Relaxed structures from a DFT study of Li on Ca's site in CaF2 (Fm-3m)

They can include metastable forms and reference structures, such as a clean host or a free molecule. Learned potentials proposed many of the starting structures, and made any amorphous part.

A periodic cell (Ca19F40Li, charge +2, net moment 1 μB), relaxed in DD-RSH-CAM:
60
Lattice="-2.7192 5.4383 8.1575 8.1575 5.4383 2.7192 -8.1575 5.4383 -2.7192" pbc="T T T"
F -4.099 4.136 -1.333
F -4.336 6.869 -1.293
Ca -2.801 2.854 0.037
Ca -0.026 5.444 0.026
Ca -5.404 5.347 0.102
Ca -2.738 8.148 0.081
Li -0.1 9.915 0.064
F -1.177 1.379 1.087
F -6.838 6.807 1.091
F 1.403 6.758 1.349
F 1.375 3.917 1.357
F -4.081 4.105 1.433
F -1.386 4.1 1.389
F 4.143 4.166 1.397
F -4.092 9.529 1.362
F -1.367 9.452 1.383
F 1.325 9.562 1.382
F -4.085 6.782 1.48
F -1.333 6.78 1.493
Ca 2.778 5.479 2.737
Ca -5.435 8.179 2.72
Ca -2.733 10.876 2.669
Ca -0.077 2.864 2.788
Ca -2.716 5.477 2.824
Ca 0.034 8.175 2.761
F -1.404 12.298 3.939
F -4.1 9.597 4.031
F -1.343 4.142 4.113
F 1.38 4.068 4.064
F 1.414 6.773 4.092
F 4.154 6.841 4.082
F -9.513 9.476 4.099
F -6.77 9.536 4.091
F 1.366 9.504 4.13
F -1.362 9.605 4.053
F -4.153 12.26 4.118
F -4.064 6.876 4.303
F -1.328 6.871 4.365
Ca -2.748 8.411 5.321
Ca 0.11 5.338 5.4
Ca -5.5 10.919 5.449
Ca 0.012 10.93 5.378
Ca 2.734 8.17 5.469
Ca -2.743 13.597 5.459
F 1.348 12.274 6.697
F -1.509 6.651 6.809
F 1.203 6.853 6.829
F -1.321 9.412 6.793
F -4.1 9.499 6.775
F 1.433 9.614 6.806
F 4.099 9.553 6.843
F -1.407 12.168 6.754
F -4.185 12.204 6.872
F -3.962 6.767 7.364
F -1.487 6.445 8.127
Ca -0.003 13.609 8.137
Ca 0.209 8.411 8.169
Ca 2.763 10.872 8.19
F 1.461 12.305 9.481
F 4.094 9.46 9.565

A periodic cell (Ca19F40Li, charge +1), relaxed in DD-RSH-CAM:
60
Lattice="-2.7192 5.4383 8.1575 8.1575 5.4383 2.7192 -8.1575 5.4383 -2.7192" pbc="T T T"
F -4.34 6.829 -1.351
F -4.057 4.08 -1.334
Ca -2.639 2.688 0
Ca -0.008 5.45 0.036
Ca -5.362 5.298 0.084
Ca -2.725 8.173 0.076
Li -0.249 10.103 0.235
F -6.816 6.763 1.088
F -4.071 6.763 1.349
F 1.401 3.896 1.371
F -4.032 4.054 1.419
F -1.346 4.101 1.36
F 1.368 6.772 1.394
F -4.088 9.531 1.354
F 1.307 9.585 1.39
F -1.336 6.776 1.487
F -1.398 9.423 1.454
Ca 2.772 5.468 2.732
Ca -5.417 8.172 2.678
Ca -2.682 10.932 2.706
Ca -0.117 2.78 2.782
Ca -2.717 5.451 2.761
Ca 0.016 8.155 2.8
F -4.045 6.868 4.009
F -9.407 9.472 4.036
F -4.106 9.609 4.031
F 1.371 4.044 4.057
F -1.352 4.142 4.072
F 1.417 6.76 4.103
F 4.127 6.812 4.084
F 6.892 6.814 4.149
F -6.737 9.548 4.088
F 1.386 9.485 4.134
F -1.354 9.593 4.091
F -4.131 12.284 4.131
F -1.386 12.304 4.153
F -1.315 6.86 4.385
Ca -2.838 8.341 5.342
Ca 0.113 5.327 5.391
Ca 0.007 10.917 5.418
Ca 2.763 8.165 5.465
Ca -5.474 10.918 5.458
Ca -2.728 13.636 5.524
F -4.094 7.002 6.668
F 1.359 12.297 6.703
F 1.217 6.864 6.812
F -1.309 9.395 6.8
F -4.062 9.644 6.79
F 1.458 9.634 6.801
F -1.386 12.176 6.844
F -1.528 6.664 6.858
F 4.117 9.559 6.871
F -4.174 12.283 6.87
F -1.706 6.511 8.159
Ca 0.228 8.418 8.158
Ca 2.839 10.978 8.204
Ca 0.006 13.61 8.16
F 1.469 9.588 9.541
F 1.363 12.252 9.502
F 4.15 9.543 9.652

A periodic cell (Ca19F40Li, net moment 1 μB), relaxed in DD-RSH-CAM:
60
Lattice="-2.7192 5.4383 8.1575 8.1575 5.4383 2.7192 -8.1575 5.4383 -2.7192" pbc="T T T"
F -4.006 4.071 -1.33
F -4.291 6.805 -1.343
Ca -2.645 2.681 0.013
Ca -0.008 5.461 0.015
Ca -2.74 8.178 0.02
Ca -5.347 5.307 0.076
F 0.99 1.023 0.41
F -6.798 6.795 1.057
F -1.313 9.523 1.328
F 1.375 3.883 1.391
F -4.024 4.041 1.397
F -1.339 4.18 1.397
F 1.341 6.723 1.4
F -4.082 6.779 1.368
F -1.368 6.847 1.368
F -4.075 9.513 1.369
F 1.428 9.467 1.449
Ca 2.717 5.433 2.736
Ca -2.716 5.482 2.75
Ca -5.426 8.186 2.714
Ca 0.012 8.17 2.742
Ca -2.661 10.905 2.709
Ca -0.116 2.831 2.822
F -4.078 6.831 4.044
F -1.388 4.141 4.143
F 1.336 4.1 4.13
F -1.36 6.828 4.082
F 1.36 6.803 4.117
F 4.069 6.768 4.065
F -9.546 9.517 4.146
F -6.796 9.544 4.11
F -4.073 9.533 4.076
F 1.395 9.518 4.148
F -1.336 9.552 4.079
F -4.033 12.241 4.091
F -1.338 12.292 4.194
F 6.74 6.963 4.268
Ca -5.425 10.872 5.446
Ca 0.006 10.912 5.427
Ca -0.016 5.464 5.511
Ca 2.771 8.145 5.456
Ca -2.726 8.181 5.463
Ca -2.734 13.62 5.489
F -4.145 6.913 6.707
F -1.206 6.98 6.729
F 1.355 12.28 6.705
F 1.439 6.836 6.833
F 4.088 9.535 6.825
F -4.034 9.573 6.818
F -1.32 9.607 6.809
F 1.408 9.579 6.801
F -4.161 12.251 6.816
F -1.384 12.267 6.862
Ca 0.101 8.278 8.086
Li -2.834 15.534 8.104
Ca 2.777 10.929 8.191
Ca 0.001 13.613 8.178
F 1.384 9.544 9.52
F 1.321 12.233 9.501
F 4.087 9.499 9.555

A periodic cell (Ca19F40Li, charge -1), relaxed in DD-RSH-CAM:
60
Lattice="-2.7192 5.4383 8.1575 8.1575 5.4383 2.7192 -8.1575 5.4383 -2.7192" pbc="T T T"
F -6.684 6.901 -1.246
Ca -2.695 2.685 0.001
Ca -5.46 5.44 -0.038
Ca 0 5.441 0.002
Ca -2.713 8.165 -0.011
Li 0.002 10.167 0.009
F -4.088 6.792 1.332
F -1.373 6.796 1.334
F -1.342 9.487 1.343
F 1.343 9.489 1.346
F -4.084 4.069 1.357
F -1.358 4.116 1.352
F 1.352 4.114 1.356
F 4.074 4.07 1.368
F -6.796 6.777 1.412
F 1.335 6.792 1.37
F 4.026 6.777 1.38
F -4.079 9.508 1.357
Ca -0.001 2.686 2.695
Ca -2.726 5.429 2.698
Ca 2.697 5.429 2.727
Ca -5.437 8.149 2.723
Ca -0.008 8.157 2.711
Ca -2.685 10.875 2.695
F -4.078 6.775 4.025
F -1.379 6.78 4.026
F -1.365 4.072 4.079
F 1.356 4.067 4.085
F 1.332 6.79 4.088
F 4.025 6.777 4.079
F -9.527 9.488 4.096
F -6.801 9.505 4.084
F -4.076 9.506 4.075
F -1.348 9.506 4.079
F 1.36 9.511 4.076
F -4.052 12.228 4.072
F -1.341 12.217 4.131
F 6.685 6.899 4.193
Ca 2.717 8.148 5.439
Ca -5.417 10.862 5.433
Ca -2.705 13.598 5.447
Ca -0.032 5.443 5.466
Ca -2.721 8.126 5.462
Ca 0.005 10.868 5.458
F -4.192 6.902 6.686
F -1.246 6.903 6.683
F 1.418 6.775 6.801
F -6.797 9.504 6.789
F 1.364 9.508 6.801
F 4.082 9.505 6.799
F -4.071 9.555 6.803
F -1.36 9.555 6.808
F -6.741 12.217 6.779
F -4.056 12.233 6.787
F -1.349 12.23 6.823
F 1.367 12.228 6.825
Ca -0.021 8.121 8.156
Ca 2.746 10.878 8.194
Ca -0.009 13.594 8.171
F 4.096 9.486 9.529

A periodic cell (Ca19F40Li, atomic moments summing to 0.9 μB), relaxed in r2SCAN:
60
Lattice="-2.7192 5.4383 8.1575 8.1575 5.4383 2.7192 -8.1575 5.4383 -2.7192" pbc="T T T"
F -6.729 6.884 -1.344
Ca -2.682 2.726 0.003
Ca -5.454 5.452 -0.045
Ca -2.66 8.192 0.015
F -4.078 4.093 1.347
F -1.342 4.093 1.348
F 1.38 4.126 1.349
F -4.067 6.811 1.339
F 4.109 4.1 1.385
F -6.815 6.788 1.372
F -1.335 6.806 1.393
F 1.376 6.792 1.351
F 4.103 6.809 1.374
F -4.072 9.53 1.361
F 1.429 9.478 1.392
F -1.346 9.554 1.353
Ca 0.005 2.681 2.671
Ca -2.712 5.447 2.703
Ca 2.747 5.459 2.715
Ca -5.437 8.146 2.691
Ca 0.017 8.22 2.686
Ca -2.703 10.895 2.69
Li 7.72 5.47 2.845
F 1.383 4.061 4.034
F -4.072 6.805 4.043
F 1.379 6.81 4.049
F -9.459 9.507 4.026
F -1.35 4.081 4.061
F 4.082 6.824 4.085
F 6.805 6.788 4.052
F -6.796 9.525 4.052
F -4.099 9.534 4.059
F -1.378 9.54 4.085
F 1.349 9.534 4.105
F -1.383 12.245 4.085
F -4.132 12.254 4.07
F -1.342 6.825 4.184
Ca 0.081 5.407 5.335
Ca -2.794 8.188 5.387
Ca 2.706 8.189 5.423
Ca -5.45 10.895 5.426
Ca -2.771 13.608 5.413
Ca 0.001 10.874 5.453
F 1.233 6.826 6.769
F -4.056 6.866 6.78
F -1.349 9.326 6.799
F -6.747 9.531 6.786
F 1.372 9.537 6.834
F 4.081 9.533 6.776
F -4.058 9.567 6.777
F -4.053 12.242 6.798
F 1.372 12.245 6.814
F -6.735 12.256 6.793
F -1.346 12.271 6.794
F -1.56 6.003 6.986
Ca -2.705 10.885 8.16
Ca 2.773 10.897 8.19
Ca 0.035 13.605 8.217
Ca 0.058 8.186 8.251
F 4.104 9.533 9.513
